Relaxed structures: InGa5PAs5

In InGa5PAs5, one Ga atom in 10 (site 2 of 3) was replaced by Be, Fe or Cd. All runs used one cell of 24 atoms, in which the atoms and the lattice relaxed.

InGa5PAs5 (P2), relaxed in CAM-B3LYP:
{"group": "P2", "cell": {"a": 5.703, "b": 5.704, "c": 9.035, "beta": 108.36}, "sites": [["As", "1b", 0, 0.2455, 0.5], ["As", "2e", 0.1721, 0.7391, 0.8246], ["As", "2e", 0.3487, 0.2611, 0.1774], ["Ga", "1c", 0.5, 0.4974, 0], ["Ga", "2e", 0.1753, 0.5054, 0.3419], ["Ga", "2e", 0.3353, 0.9945, 0.661], ["In", "1a", 0, 0.0031, 0], ["P", "1d", 0.5, 0.7539, 0.5]]}

Be substituting for Ga (site 2 of 3) in InGa5PAs5 (P2), 1 in 10, relaxed in r2SCAN:
24
Lattice="5.6474 5.6524 0.0117 5.6474 -5.6524 0.0117 -2.8412 0 -8.5154" pbc="T T T"
In 2.81 -5.631 -8.441
As 4.369 -4.083 -7.067
As 6.903 -1.569 -7.084
As 1.352 -1.477 -7.004
As 4.271 1.464 -6.986
Ga -0.063 0.004 -5.655
Ga 2.877 -2.812 -5.595
Ga 5.632 -0.065 -5.639
Ga 2.803 2.883 -5.622
As 1.403 1.383 -4.252
P 4.215 4.27 -4.269
P 4.239 -1.383 -4.223
As 7.051 1.371 -4.24
Ga 5.65 -2.77 -2.87
Ga 5.576 2.841 -2.897
Ga 8.469 -0.065 -2.841
Ga 2.869 0.004 -2.849
As 4.182 -4.188 -1.506
As 1.455 -1.477 -1.5
As 7.199 -1.569 -1.397
As 4.085 1.569 -1.425
In 5.644 0.021 -0.051
Be 2.824 2.818 0.006
Ga 8.471 2.811 0.018

Be substituting for Ga (site 2 of 3) in InGa5PAs5 (P2), 1 in 10, relaxed in PBEsol:
24
Lattice="5.6333 5.6385 0.0121 5.6333 -5.6385 0.0121 -2.8349 0 -8.4883" pbc="T T T"
In 2.802 -5.616 -8.407
As 4.364 -4.064 -7.053
As 6.879 -1.574 -7.072
As 1.351 -1.473 -6.982
As 4.257 1.458 -6.962
Ga 2.874 -2.804 -5.573
Ga 5.619 -0.07 -5.623
Ga -0.066 0.005 -5.641
Ga 2.793 2.879 -5.604
P 4.202 4.261 -4.258
P 4.23 -1.378 -4.206
As 1.399 1.377 -4.238
As 7.033 1.366 -4.226
Ga 5.639 -2.76 -2.86
Ga 5.558 2.834 -2.891
Ga 8.447 -0.07 -2.829
Ga 2.865 0.005 -2.835
As 4.174 -4.18 -1.502
As 1.447 -1.473 -1.494
As 7.187 -1.574 -1.38
As 4.068 1.574 -1.411
In 5.63 0.023 -0.057
Be 2.817 2.811 0.006
Ga 8.45 2.802 0.018

Fe substituting for Ga (site 2 of 3) in InGa5PAs5 (P2), 1 in 10, spin-polarized, relaxed in r2SCAN:
24
Lattice="5.6937 5.6916 0.0025 5.6937 -5.6916 0.0025 -2.8506 0 -8.5739" pbc="T T T"
In 2.849 -5.67 -8.549
As 1.362 -1.489 -7.07
As 7.04 -1.515 -7.051
As 4.359 -4.173 -7.038
As 4.324 1.485 -7.047
Ga -0.033 -0.038 -5.662
Ga 5.665 -0.033 -5.661
Ga 2.868 -2.814 -5.639
Ga 2.878 2.878 -5.627
P 4.264 -1.4 -4.29
As 1.422 1.393 -4.286
As 7.115 1.4 -4.283
P 4.273 4.291 -4.279
Ga 5.659 -2.813 -2.942
Ga 2.876 -0.038 -2.909
Ga 8.565 -0.033 -2.906
Ga 5.669 2.877 -2.93
As 4.212 -4.207 -1.522
As 1.481 -1.489 -1.501
As 7.19 -1.515 -1.515
As 4.178 1.518 -1.531
In 5.688 0.022 -0.019
Fe 2.847 2.845 0.001
Ga 8.54 2.824 0.004

Fe substituting for Ga (site 2 of 3) in InGa5PAs5 (P2), 1 in 10, spin-polarized, relaxed in PBEsol (doubtful):
24
Lattice="5.6371 5.6486 0.0101 5.6371 -5.6486 0.0101 -2.8337 0 -8.5817" pbc="T T T"
In 2.815 -5.624 -8.535
As 4.366 -4.092 -7.076
As 6.919 -1.551 -7.078
As 1.344 -1.484 -7.074
As 4.266 1.466 -7.045
Ga -0.041 -0.031 -5.676
Ga 5.605 -0.042 -5.661
Ga 2.85 -2.792 -5.636
Ga 2.833 2.863 -5.629
P 4.221 -1.385 -4.277
As 1.402 1.379 -4.286
As 7.039 1.384 -4.276
P 4.22 4.264 -4.285
Ga 5.608 -2.785 -2.932
Ga 2.845 -0.031 -2.896
Ga 8.473 -0.042 -2.89
Ga 5.59 2.856 -2.925
As 4.175 -4.182 -1.517
As 7.158 -1.551 -1.474
As 1.46 -1.484 -1.498
As 4.074 1.557 -1.486
Fe 8.456 -2.809 0.015
In 5.626 0.025 -0.026
Ga 8.456 2.794 0.015

Cd substituting for Ga (site 2 of 3) in InGa5PAs5 (P2), 1 in 10, spin-polarized, relaxed in r2SCAN:
24
Lattice="5.6835 5.6851 0.0035 5.6835 -5.6851 0.0035 -2.847 0 -8.7535" pbc="T T T"
In 2.84 -5.664 -8.742
As 1.352 -1.483 -7.231
As 4.317 1.486 -7.19
As 4.276 -4.258 -7.088
As 7.104 -1.435 -7.08
Ga 2.835 -2.815 -5.777
Ga -0.036 -0.067 -5.753
Ga 5.659 -0.003 -5.745
Ga 2.901 2.881 -5.705
P 4.228 -1.414 -4.424
As 1.418 1.382 -4.375
As 7.102 1.444 -4.372
P 4.292 4.271 -4.322
Ga 5.619 -2.804 -3.042
Ga 2.873 -0.067 -2.997
Ga 8.545 -0.003 -2.998
Ga 5.685 2.87 -2.97
As 7.099 -1.435 -1.663
As 4.244 1.427 -1.659
As 4.203 -4.2 -1.556
As 1.485 -1.483 -1.519
In 5.68 0.021 -0.005
Cd 2.842 2.842 0.002
Ga 8.525 2.823 0.005

Cd substituting for Ga (site 2 of 3) in InGa5PAs5 (P2), 1 in 10, spin-polarized, relaxed in PBEsol:
24
Lattice="5.6751 5.677 0.0033 5.6751 -5.677 0.0033 -2.8424 0 -8.7094" pbc="T T T"
In 2.835 -5.654 -8.691
As 1.352 -1.479 -7.199
As 4.309 1.482 -7.154
As 4.278 -4.244 -7.061
As 7.087 -1.441 -7.055
Ga 2.833 -2.809 -5.749
Ga -0.037 -0.067 -5.727
Ga 5.65 -0.007 -5.718
Ga 2.896 2.879 -5.676
P 4.223 -1.411 -4.401
As 1.416 1.379 -4.353
As 7.091 1.44 -4.35
P 4.285 4.266 -4.302
Ga 5.611 -2.798 -3.027
Ga 2.87 -0.067 -2.979
Ga 8.533 -0.007 -2.982
Ga 5.675 2.868 -2.954
As 7.095 -1.441 -1.644
As 4.23 1.433 -1.642
As 4.199 -4.195 -1.549
As 1.481 -1.479 -1.508
In 5.673 0.023 -0.012
Cd 2.838 2.838 0.002
Ga 8.513 2.815 0.005
